Relaxed structures from a DFT study of Bi on Zn's site in ZnInGaO4 (R3m)

They can include metastable forms and reference structures, such as a clean host or a free molecule. Learned potentials proposed many of the starting structures, and made any amorphous part.

A periodic cell (BiGa9In9O36Zn8, charge +1), relaxed in r2SCAN:
63
Lattice="-4.966 -8.6013 0 4.966 -8.6013 0 -1.6553 -4.7785 8.5883" pbc="T T T"
Zn -0.014 -11.461 0.034
Zn 0 -5.734 0.005
O 1.664 -6.695 0.547
O -0.001 -15.106 0.615
O -1.658 -12.432 0.573
O 1.662 -12.431 0.564
O -3.14 -9.654 0.615
O 3.14 -9.653 0.62
O 0.004 -9.552 0.573
O -1.669 -6.692 0.558
O -0.007 -3.81 0.558
O 0.006 -17.208 2.389
O -1.67 -14.328 2.532
Ga -1.657 -12.423 2.55
Ga 1.641 -12.417 2.515
O -3.301 -11.474 2.531
O -0.014 -11.46 2.469
O -1.645 -8.605 2.531
O 1.639 -8.589 2.536
Ga -1.652 -6.702 2.517
Ga 1.66 -6.691 2.526
O 0.006 -5.736 2.51
Ga 0.012 -3.818 2.517
Ga -0.016 -15.252 2.582
O 1.659 -14.338 2.578
O 3.313 -11.472 2.579
Ga -3.265 -9.582 2.603
Ga -0.002 -9.555 2.55
Ga 3.264 -9.564 2.584
O -4.921 -12.408 4.446
O 1.595 -12.39 4.441
O -1.645 -6.736 4.445
O -1.631 -18.098 4.484
O -3.284 -15.305 4.478
O -0.039 -15.344 4.483
O -1.647 -12.424 4.5
O 0.003 -9.564 4.501
O -3.34 -9.539 4.509
In 1.63 -14.347 5.392
In 3.308 -11.44 5.393
In 0.023 -5.746 5.419
In -0.007 -17.198 5.639
In -1.664 -14.335 5.57
In -3.311 -11.471 5.552
In -0.006 -11.465 5.57
In -1.653 -8.597 5.554
In 1.651 -8.591 5.57
O -1.67 -4.768 6.336
O -3.342 -13.383 6.605
O 0.026 -13.396 6.594
O -4.995 -10.54 6.603
O -1.669 -10.503 6.63
O 1.682 -10.525 6.593
O -3.301 -7.604 6.604
O -0.012 -7.613 6.606
O -1.668 -16.238 6.653
Zn -0.073 -13.367 8.546
Zn -4.926 -10.471 8.55
Zn 1.61 -10.459 8.547
Bi -1.651 -4.788 8.534
Zn -3.238 -13.372 8.556
Zn -3.331 -7.704 8.551
Zn 0.029 -7.714 8.557

A periodic cell (BiGa9In9O36Zn8, charge +2, atomic moments summing to 0.9 μB), relaxed in r2SCAN:
63
Lattice="-4.966 -8.6013 0 4.966 -8.6013 0 -1.6553 -4.7785 8.5883" pbc="T T T"
Zn -0.015 -11.461 0.028
Zn 0.001 -5.737 0.002
O 1.663 -6.695 0.546
O 0.003 -15.155 0.568
O -1.657 -12.419 0.576
O 1.656 -12.426 0.561
O -3.202 -9.622 0.572
O -0.006 -9.559 0.576
O 3.191 -9.63 0.57
O -1.667 -6.694 0.559
O -0.004 -3.813 0.559
O 0.002 -17.204 2.363
O -1.654 -14.33 2.491
O 1.646 -14.34 2.543
Ga 1.646 -12.418 2.521
O -3.305 -11.458 2.512
O -0.003 -11.466 2.488
O 3.31 -11.457 2.544
O -1.662 -8.611 2.511
O 1.651 -8.603 2.493
Ga -1.653 -6.699 2.519
Ga 1.664 -6.694 2.52
O 0.007 -5.738 2.511
Ga 0.008 -3.819 2.52
Ga -0.016 -15.246 2.601
Ga -1.653 -12.419 2.554
Ga -3.272 -9.579 2.633
Ga -0.004 -9.56 2.554
Ga 3.263 -9.565 2.603
O -1.624 -18.095 4.488
O -0.038 -15.35 4.487
O -3.272 -15.314 4.463
O -4.949 -12.415 4.457
O -1.654 -12.432 4.494
O 1.637 -12.414 4.458
O 0.007 -9.554 4.495
O -3.349 -9.535 4.521
O -1.654 -6.709 4.456
In 1.619 -14.356 5.419
In 3.31 -11.425 5.42
In 0.04 -5.757 5.415
In -1.663 -14.338 5.573
In -3.308 -11.473 5.559
In -0.007 -11.464 5.557
In -1.65 -8.6 5.56
In 1.653 -8.592 5.574
In -0.007 -17.197 5.656
O -1.656 -4.776 6.447
O -3.347 -13.388 6.604
O 0.027 -13.393 6.597
O -4.993 -10.546 6.61
O -1.664 -10.506 6.627
O 1.679 -10.528 6.597
O -3.295 -7.603 6.612
O -0.01 -7.608 6.606
O -1.67 -16.237 6.652
Zn -0.101 -13.355 8.545
Zn 1.583 -10.438 8.545
Zn -3.225 -13.359 8.552
Zn -4.899 -10.457 8.551
Zn -3.327 -7.733 8.551
Zn 0.023 -7.733 8.552
Bi -1.657 -4.781 8.575

A periodic cell (BiGa25In25O100Zn24, charge +3), relaxed in r2SCAN:
175
Lattice="-8.2766 -4.7785 8.5883 0 9.557 8.5883 -8.2766 4.7785 -8.5883" pbc="T T T"
Bi -8.278 4.783 -8.542
O -8.276 4.78 -6.244
Ga -9.985 3.794 -5.912
Ga -6.57 3.794 -5.911
Ga -8.277 6.753 -5.913
O -9.887 3.85 -4.049
O -6.669 3.851 -4.048
O -8.277 6.639 -4.05
In -13.236 1.919 -3.064
In -3.322 1.919 -3.064
In -8.278 10.505 -3.063
In -9.929 1.902 -2.986
In -6.627 1.902 -2.985
In -11.596 4.789 -2.986
In -4.96 4.79 -2.985
In -9.945 7.649 -2.986
In -6.611 7.649 -2.987
In -8.278 4.78 -2.862
O -11.598 2.863 -1.965
O -4.958 2.863 -1.965
O -8.278 8.614 -1.965
O -8.279 2.844 -1.926
O -9.954 5.748 -1.926
O -6.602 5.749 -1.926
Zn -13.087 0.045 -0.073
Zn -3.47 0.047 -0.071
Zn -1.774 2.985 -0.072
Zn -6.58 11.316 -0.072
Zn -11.569 2.88 0.009
Zn -4.987 2.88 0.01
Zn -9.941 5.74 0.05
Zn -8.277 8.581 0.01
Zn -8.278 2.859 0.05
Zn -6.615 5.74 0.05
O -13.266 1.901 0.549
O -8.277 10.539 0.549
O -9.944 1.898 0.562
O -6.612 1.897 0.561
O -3.291 1.902 0.551
O -11.607 4.779 0.561
O -8.278 4.78 0.559
O -4.948 4.779 0.561
O -9.941 7.664 0.561
O -6.615 7.664 0.562
Ga -11.578 -0.963 2.532
Ga -4.976 -0.964 2.531
Ga -8.277 -0.948 2.511
O -13.264 -0.017 2.471
O -9.938 -0.002 2.505
O -6.615 -0.002 2.504
O -3.29 -0.017 2.471
Ga -13.249 1.909 2.538
Ga -9.936 1.91 2.53
Ga -6.617 1.91 2.53
Ga -3.304 1.909 2.539
O -14.924 2.861 2.47
O -11.606 2.858 2.494
O -8.277 2.863 2.495
O -4.948 2.858 2.494
O -1.63 2.861 2.472
Ga -14.9 4.794 2.531
Ga -11.591 4.777 2.53
Ga -8.277 4.779 2.531
Ga -4.962 4.777 2.53
Ga -1.653 4.794 2.532
O -13.248 5.732 2.503
O -9.937 5.738 2.494
O -6.617 5.738 2.495
O -3.305 5.732 2.503
Ga -13.237 7.643 2.511
Ga -3.317 7.643 2.512
Ga -9.931 7.651 2.53
Ga -6.622 7.651 2.53
O -11.587 8.609 2.503
O -8.277 8.623 2.494
O -4.967 8.609 2.505
Ga -11.6 10.509 2.531
Ga -8.277 10.521 2.538
Ga -4.954 10.51 2.532
O -9.937 11.496 2.47
O -6.616 11.497 2.472
O -11.611 -0.941 4.478
O -8.278 -0.901 4.457
O -4.946 -0.941 4.477
O -13.269 1.899 4.478
O -9.941 1.921 4.471
O -6.616 1.921 4.47
O -3.287 1.899 4.479
O -14.899 4.756 4.477
O -11.586 4.771 4.47
O -8.278 4.781 4.469
O -4.97 4.771 4.471
O -1.657 4.756 4.478
O -13.198 7.621 4.457
O -9.924 7.65 4.47
O -6.633 7.649 4.471
O -3.358 7.621 4.458
O -11.567 10.527 4.476
O -8.278 10.543 4.478
O -4.99 10.526 4.478
In -8.278 -2.798 5.426
In -14.842 8.57 5.425
In -1.715 8.57 5.428
In -9.939 0.024 5.537
In -6.618 0.023 5.537
In -11.586 2.87 5.546
In -8.279 2.875 5.542
In -4.97 2.87 5.546
In -13.228 5.722 5.537
In -9.928 5.733 5.542
In -6.629 5.733 5.542
In -3.328 5.721 5.539
In -11.568 8.597 5.537
In -8.278 8.6 5.546
In -4.989 8.597 5.538
O -9.918 -1.923 6.582
O -6.639 -1.923 6.581
O -11.579 0.963 6.62
O -8.278 0.958 6.602
O -4.977 0.963 6.619
O -13.235 3.831 6.62
O -9.933 3.825 6.601
O -6.623 3.825 6.6
O -3.322 3.83 6.62
O -14.904 6.713 6.581
O -11.59 6.692 6.602
O -8.279 6.691 6.601
O -4.968 6.691 6.603
O -1.653 6.713 6.583
O -9.934 9.547 6.62
O -6.623 9.547 6.62
O -13.265 9.553 6.58
O -3.292 9.553 6.582
Zn -6.508 -1.796 8.516
Zn -1.697 6.538 8.518
Zn -11.595 0.984 8.587
Zn -8.278 0.997 8.559
Zn -4.961 0.983 8.586
Zn -13.226 3.808 8.587
Zn -9.925 3.828 8.555
Zn -6.63 3.829 8.554
Zn -3.33 3.807 8.587
Zn -11.554 6.672 8.559
Zn -8.277 6.683 8.555
Zn -5.001 6.672 8.56
Zn -9.909 9.552 8.587
Zn -6.648 9.551 8.587
O -8.279 -2.778 9.085
O -9.921 0.03 9.148
O -6.634 0.029 9.146
O -11.57 2.881 9.147
O -4.986 2.881 9.147
O -13.215 5.733 9.148
O -3.34 5.733 9.147
O -14.826 8.561 9.082
O -11.572 8.579 9.148
O -8.278 8.58 9.147
O -4.984 8.579 9.148
O -1.729 8.562 9.085
O -8.277 2.886 9.151
O -9.919 5.727 9.151
O -6.637 5.727 9.151
O -8.276 0.967 11.116
Ga -8.277 2.875 11.1
O -9.937 3.821 11.141
O -6.617 3.821 11.144
Ga -9.926 5.732 11.1
Ga -6.627 5.732 11.1
O -11.579 6.686 11.118
O -8.277 6.696 11.142
O -4.975 6.685 11.117
O -8.28 2.884 13.07
O -9.922 5.729 13.071
O -6.636 5.73 13.07
O -8.279 4.782 15.17

A periodic cell (BiGa25In25O100Zn24, charge +1), relaxed in r2SCAN:
175
Lattice="-8.2766 -4.7785 8.5883 0 9.557 8.5883 -8.2766 4.7785 -8.5883" pbc="T T T"
O -8.277 4.778 -6.198
Ga -9.982 3.792 -6.008
Ga -6.571 3.794 -6.009
Ga -8.275 6.747 -6.008
O -9.912 3.836 -4.105
O -6.645 3.837 -4.107
O -8.278 6.666 -4.105
In -13.245 1.913 -3.06
In -3.313 1.913 -3.062
In -8.279 10.514 -3.06
In -9.934 1.906 -3.04
In -6.623 1.906 -3.039
In -11.595 4.783 -3.039
In -8.279 4.78 -2.98
In -4.962 4.783 -3.039
In -9.939 7.65 -3.039
In -6.618 7.651 -3.04
O -11.593 2.866 -1.989
O -8.279 2.859 -1.975
O -4.964 2.866 -1.989
O -9.942 5.74 -1.974
O -6.615 5.74 -1.975
O -8.278 8.608 -1.989
Zn -11.584 2.87 -0.018
Zn -8.278 2.867 -0.007
Zn -4.971 2.871 -0.018
Zn -9.934 5.736 -0.006
Zn -6.621 5.736 -0.007
Zn -8.278 8.598 -0.018
O -13.256 1.905 0.542
O -9.937 1.912 0.544
O -6.619 1.913 0.544
O -3.299 1.905 0.542
O -11.59 4.777 0.544
O -8.278 4.78 0.544
O -4.966 4.777 0.544
O -9.931 7.65 0.544
O -6.624 7.65 0.544
O -8.278 10.529 0.542
Ga -11.579 -0.953 2.516
Ga -4.976 -0.953 2.516
Ga -8.277 -0.944 2.483
O -13.229 0.009 2.517
O -9.931 0.005 2.489
O -6.622 0.006 2.488
O -3.325 0.008 2.52
Ga -13.239 1.914 2.528
Ga -9.933 1.914 2.516
Ga -6.621 1.914 2.516
Ga -3.313 1.913 2.529
O -14.884 2.876 2.519
O -11.591 2.866 2.492
O -8.277 2.867 2.495
O -4.961 2.865 2.491
O -1.668 2.875 2.518
Ga -14.892 4.786 2.515
Ga -11.586 4.778 2.516
Ga -8.277 4.779 2.516
Ga -4.967 4.777 2.516
Ga -1.662 4.786 2.516
O -13.238 5.733 2.489
O -9.933 5.735 2.495
O -6.621 5.735 2.495
O -3.315 5.732 2.488
Ga -13.234 7.641 2.483
Ga -9.931 7.645 2.516
Ga -6.623 7.645 2.516
Ga -3.32 7.64 2.483
O -11.584 8.598 2.489
O -8.277 8.605 2.491
O -4.97 8.598 2.489
Ga -11.59 10.503 2.516
Ga -8.277 10.508 2.528
Ga -4.963 10.504 2.515
O -9.932 11.451 2.52
O -6.622 11.453 2.516
O -8.278 -0.92 4.433
O -13.216 7.63 4.432
O -3.341 7.63 4.433
O -11.588 -0.955 4.467
O -4.97 -0.955 4.469
O -13.246 1.912 4.477
O -9.936 1.912 4.463
O -6.621 1.913 4.463
O -3.311 1.913 4.479
O -14.9 4.782 4.468
O -11.591 4.778 4.463
O -8.278 4.78 4.461
O -4.967 4.778 4.463
O -1.657 4.782 4.468
O -9.933 7.649 4.463
O -6.623 7.649 4.463
O -11.591 10.513 4.468
O -8.278 10.515 4.477
O -4.967 10.513 4.467
In -8.278 -2.832 5.382
In -14.871 8.587 5.385
In -1.685 8.587 5.382
In -9.934 0.004 5.533
In -6.623 0.005 5.533
In -11.586 2.87 5.536
In -8.279 2.869 5.531
In -4.97 2.87 5.536
In -13.243 5.735 5.532
In -9.933 5.735 5.531
In -6.624 5.736 5.531
In -3.315 5.734 5.533
In -11.588 8.602 5.532
In -8.278 8.6 5.536
In -4.97 8.602 5.532
O -9.91 -1.934 6.573
O -6.649 -1.932 6.573
O -8.278 0.95 6.59
O -11.584 0.954 6.597
O -4.973 0.954 6.597
O -13.245 3.831 6.595
O -9.934 3.825 6.588
O -6.624 3.825 6.588
O -3.312 3.831 6.597
O -14.908 6.726 6.574
O -11.597 6.696 6.589
O -8.279 6.692 6.588
O -4.961 6.695 6.59
O -1.65 6.725 6.573
O -13.279 9.548 6.574
O -3.28 9.55 6.574
O -9.94 9.555 6.595
O -6.618 9.556 6.597
Zn -9.992 -1.831 8.531
Zn -6.563 -1.832 8.53
Zn -9.933 3.823 8.549
Zn -6.621 3.823 8.549
Zn -14.858 6.6 8.532
Zn -1.696 6.6 8.531
Zn -8.277 6.692 8.549
Zn -13.145 9.568 8.531
Zn -3.412 9.57 8.531
Zn -11.6 0.965 8.561
Zn -8.277 0.957 8.555
Zn -4.955 0.965 8.561
Zn -13.242 3.808 8.56
Zn -3.313 3.809 8.561
Zn -11.588 6.691 8.555
Zn -4.967 6.691 8.555
Zn -9.919 9.565 8.56
Zn -6.636 9.564 8.561
O -9.944 0.03 9.131
O -6.611 0.031 9.131
O -11.585 2.87 9.116
O -8.277 2.869 9.109
O -4.97 2.87 9.115
O -13.224 5.709 9.13
O -9.931 5.734 9.109
O -6.623 5.735 9.109
O -3.333 5.709 9.131
O -11.556 8.598 9.131
O -8.278 8.599 9.116
O -4.999 8.597 9.131
O -8.277 -2.659 9.185
O -14.715 8.497 9.184
O -1.841 8.496 9.187
O -8.277 0.938 11.061
Ga -8.276 2.851 11.058
O -9.936 3.821 11.081
O -6.617 3.821 11.077
Ga -9.946 5.743 11.057
Ga -6.607 5.743 11.058
O -11.603 6.699 11.059
O -8.276 6.695 11.081
O -4.95 6.699 11.061
O -8.277 2.825 12.994
O -9.973 5.758 12.993
O -6.585 5.757 12.993
O -8.279 4.782 14.918
Bi -8.28 4.778 17.123

A periodic cell (BiGa25In25O100Zn24, charge +2, atomic moments summing to 0.9 μB), relaxed in r2SCAN:
175
Lattice="-8.2766 -4.7785 8.5883 0 9.557 8.5883 -8.2766 4.7785 -8.5883" pbc="T T T"
O -8.276 4.779 -6.224
Ga -9.98 3.797 -5.978
Ga -6.574 3.797 -5.974
Ga -8.278 6.746 -5.977
O -9.904 3.841 -4.085
O -6.651 3.841 -4.082
O -8.278 6.658 -4.085
In -13.239 1.916 -3.057
In -3.317 1.916 -3.057
In -8.278 10.509 -3.057
In -9.932 1.905 -3.018
In -6.624 1.904 -3.016
In -11.595 4.785 -3.018
In -4.961 4.785 -3.016
In -9.941 7.651 -3.018
In -6.615 7.65 -3.018
In -8.278 4.78 -2.939
O -11.592 2.867 -1.978
O -8.278 2.856 -1.956
O -4.964 2.867 -1.977
O -9.944 5.742 -1.957
O -6.612 5.743 -1.956
O -8.278 8.607 -1.978
Zn -11.58 2.873 -0.006
Zn -8.278 2.865 0.016
Zn -4.976 2.873 -0.005
Zn -9.936 5.737 0.015
Zn -6.619 5.737 0.016
Zn -8.278 8.593 -0.006
O -13.263 1.903 0.543
O -3.292 1.902 0.542
O -8.278 10.536 0.543
O -9.94 1.909 0.553
O -6.616 1.909 0.553
O -11.595 4.776 0.552
O -8.278 4.78 0.552
O -4.961 4.777 0.553
O -9.933 7.654 0.552
O -6.623 7.655 0.553
Ga -11.578 -0.958 2.525
Ga -4.976 -0.958 2.525
Ga -8.278 -0.943 2.493
O -13.244 -0.003 2.497
O -9.936 0.003 2.497
O -6.619 0.002 2.496
O -3.311 -0.003 2.497
Ga -13.243 1.913 2.53
Ga -9.934 1.913 2.524
Ga -6.62 1.912 2.524
Ga -3.311 1.913 2.529
O -14.902 2.87 2.498
O -11.597 2.863 2.494
O -8.277 2.866 2.497
O -4.957 2.863 2.494
O -1.652 2.871 2.497
Ga -14.896 4.79 2.524
Ga -11.588 4.778 2.523
Ga -8.277 4.78 2.525
Ga -4.965 4.778 2.524
Ga -1.657 4.79 2.525
O -13.243 5.732 2.495
O -9.934 5.737 2.496
O -6.619 5.737 2.497
O -3.31 5.733 2.495
Ga -13.232 7.641 2.493
Ga -9.931 7.648 2.523
Ga -6.623 7.648 2.524
Ga -3.321 7.642 2.494
O -11.585 8.605 2.495
O -8.277 8.613 2.494
O -4.969 8.605 2.496
Ga -11.595 10.507 2.525
Ga -8.277 10.514 2.53
Ga -4.959 10.507 2.525
O -9.936 11.472 2.498
O -6.618 11.473 2.497
O -8.279 -0.907 4.443
O -13.204 7.624 4.444
O -3.353 7.624 4.444
O -11.597 -0.95 4.473
O -4.96 -0.951 4.472
O -13.257 1.905 4.475
O -9.94 1.918 4.468
O -6.616 1.917 4.468
O -3.299 1.906 4.475
O -14.901 4.772 4.472
O -11.59 4.774 4.467
O -8.279 4.781 4.468
O -4.967 4.774 4.468
O -1.656 4.772 4.472
O -9.928 7.651 4.467
O -6.63 7.65 4.468
O -11.582 10.52 4.472
O -8.278 10.529 4.475
O -4.975 10.519 4.473
In -8.279 -2.815 5.401
In -14.856 8.578 5.402
In -1.7 8.579 5.401
In -9.937 0.016 5.536
In -6.619 0.015 5.536
In -11.588 2.871 5.541
In -8.277 2.871 5.534
In -4.969 2.87 5.542
In -13.235 5.726 5.536
In -9.934 5.736 5.534
In -6.624 5.735 5.535
In -3.322 5.726 5.537
In -11.575 8.601 5.536
In -8.28 8.602 5.542
In -4.982 8.599 5.536
O -9.911 -1.928 6.578
O -6.645 -1.929 6.578
O -11.584 0.959 6.609
O -8.278 0.954 6.599
O -4.972 0.958 6.608
O -13.242 3.829 6.608
O -9.933 3.826 6.595
O -6.623 3.825 6.596
O -3.314 3.828 6.608
O -14.906 6.72 6.579
O -11.594 6.694 6.598
O -8.279 6.691 6.595
O -4.964 6.693 6.599
O -1.651 6.721 6.578
O -13.272 9.55 6.579
O -3.285 9.549 6.578
O -9.936 9.555 6.608
O -6.622 9.553 6.609
Zn -10.016 -1.816 8.525
Zn -6.541 -1.818 8.526
Zn -14.861 6.577 8.527
Zn -1.695 6.576 8.526
Zn -13.126 9.583 8.527
Zn -3.433 9.583 8.526
Zn -11.6 0.969 8.574
Zn -8.277 0.971 8.56
Zn -4.956 0.967 8.573
Zn -13.241 3.811 8.573
Zn -9.932 3.825 8.554
Zn -6.622 3.824 8.554
Zn -3.315 3.81 8.573
Zn -11.578 6.685 8.56
Zn -8.278 6.69 8.554
Zn -4.978 6.684 8.56
Zn -9.92 9.562 8.573
Zn -6.638 9.562 8.574
O -8.277 -2.721 9.142
O -9.934 0.028 9.139
O -6.621 0.027 9.138
O -11.583 2.874 9.128
O -8.278 2.877 9.126
O -4.973 2.872 9.128
O -13.224 5.723 9.139
O -9.927 5.732 9.126
O -6.629 5.732 9.126
O -3.332 5.722 9.139
O -14.78 8.534 9.14
O -1.779 8.531 9.142
O -11.567 8.592 9.139
O -8.279 8.595 9.128
O -4.99 8.591 9.139
O -8.276 0.954 11.084
Ga -8.277 2.866 11.075
O -9.938 3.82 11.104
O -6.615 3.82 11.104
Ga -9.934 5.737 11.074
Ga -6.62 5.736 11.074
O -11.59 6.692 11.085
O -8.277 6.698 11.104
O -4.964 6.692 11.085
O -8.278 2.853 13.026
O -9.947 5.744 13.025
O -6.609 5.744 13.026
O -8.279 4.781 15.023
Bi -8.279 4.782 17.154

A periodic cell (BiGa9In9O36Zn8, charge +3), relaxed in HSE06:
63
Lattice="-4.966 -8.6013 0 4.966 -8.6013 0 -1.6553 -4.7785 8.5883" pbc="T T T"
Zn -0.016 -11.46 0.003
Bi -4.958 -8.606 0.064
O 0 -15.256 0.496
O -3.272 -9.583 0.506
O 3.279 -9.575 0.495
O 1.654 -6.69 0.544
O -1.655 -12.413 0.573
O 1.642 -12.417 0.57
O -0.009 -9.564 0.573
O -1.657 -6.694 0.568
O 0.002 -3.821 0.568
O 0.005 -17.206 2.329
O -1.628 -14.342 2.451
O 1.627 -14.346 2.492
Ga -1.65 -12.419 2.545
Ga 1.646 -12.419 2.538
O 0.004 -11.47 2.531
O -3.311 -11.441 2.497
O 3.306 -11.438 2.489
Ga -0.001 -9.564 2.545
O -1.679 -8.615 2.495
O 1.675 -8.621 2.452
Ga -1.656 -6.692 2.532
Ga 1.668 -6.697 2.508
O 0.007 -5.738 2.532
Ga 0.002 -3.822 2.532
Ga -0.01 -15.24 2.642
Ga 3.262 -9.573 2.644
Ga -3.264 -9.584 2.683
O -3.263 -15.319 4.442
O -1.614 -18.104 4.503
O -0.028 -15.355 4.502
O -4.992 -12.419 4.483
O -1.671 -12.44 4.479
O 1.691 -12.444 4.487
O -3.357 -9.53 4.542
O 0.006 -9.536 4.479
O -1.673 -6.671 4.483
In 0.055 -5.766 5.412
In 1.607 -14.363 5.476
In -0.008 -11.463 5.52
In 3.31 -11.412 5.479
In -1.67 -14.337 5.566
In -3.312 -11.478 5.567
In -1.648 -8.595 5.568
In 1.65 -8.587 5.565
In -0.008 -17.197 5.678
O -1.677 -16.233 6.629
O -3.349 -13.392 6.588
O 0.012 -13.382 6.579
O -4.986 -10.543 6.62
O -1.659 -10.51 6.598
O 1.664 -10.521 6.58
O -3.293 -7.611 6.621
O -0.008 -7.605 6.587
O -1.651 -4.779 6.635
Zn -3.2 -13.336 8.532
Zn -0.125 -13.334 8.526
Zn 1.55 -10.428 8.527
Zn 0.016 -7.764 8.531
Zn -1.658 -10.513 8.567
Zn -4.871 -10.442 8.562
Zn -3.325 -7.764 8.563

A periodic cell (BiGa9In9O36Zn8, charge +2, net moment 1 μB), relaxed in HSE06:
63
Lattice="-4.966 -8.6013 0 4.966 -8.6013 0 -1.6553 -4.7785 8.5883" pbc="T T T"
Zn -0.014 -11.461 0.017
O 1.661 -6.694 0.547
O 0.002 -15.18 0.566
O -1.658 -12.421 0.572
O 1.654 -12.424 0.57
O -3.221 -9.61 0.567
O -0.005 -9.558 0.573
O 3.212 -9.617 0.567
O -1.665 -6.693 0.565
O -0.003 -3.814 0.565
O 0.002 -17.204 2.373
O -1.648 -14.334 2.495
O 1.643 -14.341 2.54
Ga -1.653 -12.42 2.549
Ga 1.645 -12.418 2.529
O -3.305 -11.455 2.514
O -0.003 -11.466 2.5
O 3.309 -11.455 2.541
Ga -0.002 -9.56 2.549
O -1.664 -8.612 2.514
O 1.657 -8.607 2.496
Ga -1.654 -6.697 2.525
Ga 1.664 -6.695 2.517
O 0.008 -5.739 2.515
Ga 0.007 -3.82 2.525
Ga -0.011 -15.248 2.612
Ga -3.272 -9.579 2.641
Ga 3.267 -9.569 2.613
O -1.626 -18.103 4.494
O -3.273 -15.313 4.461
O -0.033 -15.344 4.494
O -4.958 -12.416 4.465
O -1.658 -12.431 4.49
O 1.647 -12.42 4.468
O 0.005 -9.552 4.49
O -3.346 -9.536 4.524
O -1.658 -6.701 4.465
In 1.617 -14.356 5.435
In 3.31 -11.425 5.436
In 0.043 -5.759 5.42
In -0.007 -11.464 5.546
In -0.007 -17.198 5.648
In -1.665 -14.335 5.569
In -3.309 -11.474 5.559
In -1.649 -8.599 5.559
In 1.65 -8.592 5.568
O -1.653 -4.778 6.474
O -1.671 -16.237 6.633
O -3.343 -13.387 6.593
O 0.02 -13.388 6.584
O -4.989 -10.54 6.604
O -1.663 -10.507 6.61
O 1.673 -10.523 6.584
O -3.297 -7.61 6.605
O -0.009 -7.613 6.593
Zn -3.225 -13.355 8.546
Zn -0.1 -13.352 8.538
Zn 1.581 -10.442 8.538
Zn 0.02 -7.734 8.546
Zn -4.898 -10.455 8.551
Zn -1.657 -10.513 8.581
Zn -3.328 -7.736 8.551
Bi -1.657 -4.78 8.585

A periodic cell (BiGa9In9O36Zn8, charge +1), relaxed in HSE06:
63
Lattice="-4.966 -8.6013 0 4.966 -8.6013 0 -1.6553 -4.7785 8.5883" pbc="T T T"
Zn -0.014 -11.461 0.024
Zn -0.002 -5.733 0
O -0.001 -15.112 0.619
O -1.658 -12.43 0.572
O 1.659 -12.429 0.57
O 3.146 -9.651 0.623
O -3.161 -9.642 0.616
O 0.002 -9.553 0.573
O -1.669 -6.692 0.562
O 1.663 -6.695 0.55
O -0.005 -3.809 0.562
O 0.003 -17.205 2.394
O -1.669 -14.329 2.538
Ga -1.656 -12.423 2.548
Ga 1.643 -12.417 2.518
O -3.3 -11.473 2.531
O -0.012 -11.461 2.478
Ga -0.001 -9.556 2.548
O -1.645 -8.607 2.533
O 1.641 -8.591 2.541
Ga -1.65 -6.702 2.519
Ga 1.66 -6.692 2.526
O 0.008 -5.738 2.51
Ga 0.013 -3.82 2.519
Ga -0.011 -15.246 2.586
O 1.662 -14.336 2.578
O 3.314 -11.475 2.579
Ga -3.265 -9.583 2.605
Ga 3.263 -9.571 2.587
O -4.922 -12.41 4.449
O 1.601 -12.393 4.444
O -1.646 -6.733 4.449
O -1.633 -18.106 4.486
O -3.284 -15.305 4.48
O -0.035 -15.337 4.486
O -1.649 -12.424 4.498
O 0.003 -9.563 4.498
O -3.337 -9.541 4.508
In 1.631 -14.346 5.402
In 3.308 -11.441 5.402
In 0.027 -5.748 5.425
In -0.004 -17.2 5.626
In -1.664 -14.332 5.569
In -3.309 -11.471 5.553
In -0.007 -11.464 5.563
In -1.651 -8.6 5.553
In 1.648 -8.594 5.569
O -1.665 -4.771 6.343
O -1.666 -16.24 6.633
O -3.338 -13.382 6.598
O 0.022 -13.393 6.585
O -4.99 -10.535 6.594
O -1.668 -10.504 6.617
O 1.678 -10.523 6.585
O -3.302 -7.611 6.595
O -0.011 -7.618 6.598
Zn -0.076 -13.367 8.545
Zn -4.924 -10.466 8.549
Zn 1.608 -10.456 8.545
Zn -3.333 -7.708 8.55
Bi -1.66 -4.782 8.546
Zn -3.242 -13.372 8.557
Zn 0.028 -7.71 8.557

A periodic cell (BiGa9In9O36Zn8, charge +3), relaxed in DD-RSH-CAM:
63
Lattice="-4.966 -8.6013 0 4.966 -8.6013 0 -1.6553 -4.7785 8.5883" pbc="T T T"
Zn -0.014 -11.461 0.006
Bi -4.958 -8.606 0.059
O -0.001 -15.276 0.495
O -3.292 -9.57 0.501
O 3.297 -9.564 0.494
O -1.659 -12.415 0.581
O 1.645 -12.419 0.578
O -0.01 -9.56 0.581
O -1.657 -6.695 0.577
O 1.655 -6.691 0.557
O 0.003 -3.821 0.576
O 0.004 -17.205 2.329
O -1.625 -14.345 2.456
O 1.625 -14.348 2.49
Ga -1.649 -12.419 2.544
Ga 1.647 -12.419 2.538
O 0.005 -11.471 2.528
O -3.312 -11.437 2.498
O 3.306 -11.435 2.488
Ga -0.001 -9.565 2.544
O -1.683 -8.616 2.497
O 1.679 -8.623 2.457
Ga -1.656 -6.692 2.535
Ga 1.668 -6.697 2.512
O 0.006 -5.738 2.53
Ga 0.001 -3.821 2.534
Ga -0.009 -15.24 2.651
Ga -3.265 -9.584 2.689
Ga 3.262 -9.575 2.653
O -3.267 -15.316 4.444
O -1.615 -18.111 4.506
O -0.021 -15.351 4.505
O -4.994 -12.42 4.483
O -1.67 -12.439 4.474
O 1.693 -12.446 4.486
O -3.356 -9.531 4.54
O 0.005 -9.537 4.475
O -1.672 -6.669 4.483
In 0.051 -5.763 5.413
In 1.612 -14.36 5.483
In -0.009 -11.463 5.511
In 3.31 -11.419 5.484
In -1.669 -14.336 5.559
In -3.311 -11.477 5.561
In -1.648 -8.596 5.562
In 1.649 -8.589 5.559
In -0.008 -17.198 5.672
O -1.676 -16.234 6.617
O -3.345 -13.39 6.575
O 0.009 -13.38 6.569
O -4.983 -10.541 6.612
O -1.658 -10.51 6.589
O 1.661 -10.519 6.569
O -3.294 -7.615 6.612
O -0.008 -7.61 6.575
O -1.654 -4.777 6.646
Zn -3.207 -13.337 8.533
Zn -0.12 -13.334 8.529
Zn 1.554 -10.432 8.53
Zn 0.014 -7.758 8.532
Zn -1.657 -10.513 8.574
Zn -4.874 -10.446 8.564
Zn -3.323 -7.759 8.565
